Computed properties of BeZn3S3Se (Cm)

This crystal was modelled from MgZn3S3Se (Cm; itself made from ZnS by substitution) by replacing Mg by Be.

Method
The geometry is from PBEsol (VASP, 450 eV cutoff) under symmetry constraints. Single-point runs followed with G0W0@HSE06 (VASP). Values from the machine-learned potential PET-OMAD-S+D3(BJ) follow a separate relaxation.

Computing times, on virtual CPUs of a shared Intel Xeon server
Method | k-points | One run
PBEsol (VASP) | 7×4×7 | not given
r2SCAN (GPAW) | 7×4×7 | 12 min on 8 CPUs
HSE06 (VASP) | 4×3×4 | not given
G0W0@HSE06 (VASP) | 3×2×3 | not given
evGW0@r2SCAN (VASP) | 3×2×3 | not given
G0W0+BSE (VASP) | 7×4×7 | not given
PET-OMAD-S+D3(BJ) | n/a | under 1 s on 1 CPU
One run is the wall time to compute the 8-atom cell from scratch, at fixed geometry with those k-points, plus any analysis of its bands, orbitals and charges, which differs between methods. The time of a method with +BSE in its name includes its semilocal bands and screening, but not the run whose gap it borrows.

The G0W0@HSE06 gap is rough, as its basis and k-mesh aren't fully converged. The formation energy's elemental references include the S8 molecule.

Structure
data_BeZn3S3Se
_symmetry_space_group_name_H-M 'Cm'
_symmetry_Int_Tables_number 8
_cell_length_a 13.918
_cell_length_b 3.733
_cell_length_c 6.495
_cell_angle_alpha 90
_cell_angle_beta 117.76
_cell_angle_gamma 90
loop_
_atom_site_label
_atom_site_fract_x
_atom_site_fract_y
_atom_site_fract_z
Be1 0.7484 0 0.4211
S1 0.0595 0 0.7306
S2 0.3037 0 0.6205
S3 0.5759 0 0.2389
Zn1 0.0094 0 0.3409
Zn2 0.2456 0 0.9034
Zn3 0.4941 0 0.8306
Se1 0.8135 0 0.1641

Properties
Method | Band gap (eV) | Formation energy (eV/atom) | Volume per atom (Å³) | Mean static permittivity
PBEsol | 2.28 | −0.802 | 18.66 | 8.8
G0W0@HSE06 | 4.17 | n/a | n/a | n/a
PET-OMAD-S+D3(BJ) | n/a | −0.840 | 18.09 | n/a

In PBEsol the gap is direct; the valence edge is mainly Se p and S p; the conduction edge is mainly Zn s and S s. The self-consistent evGW0@r2SCAN in the program VASP gives a band gap of 4.07 eV. The hybrid DD-r2SCANH in the program VASP has no result, as it needs a permittivity, and no sound one was reached. Excitons were added by the Bethe-Salpeter equation (G0W0+BSE, in VASP), on r2SCAN bands moved rigidly to the gap of G0W0@HSE06. The equation's k-mesh and limited bands can put its refractive index 5% off, or 10% near the absorption edge. Too narrow a borrowed gap puts the excitons too low by as much, and an index too high. In G0W0+BSE, the mean refractive index at 589 nm is 2.47.

Stability
At 0 K, PBEsol finds no imaginary vibration at the zone centre.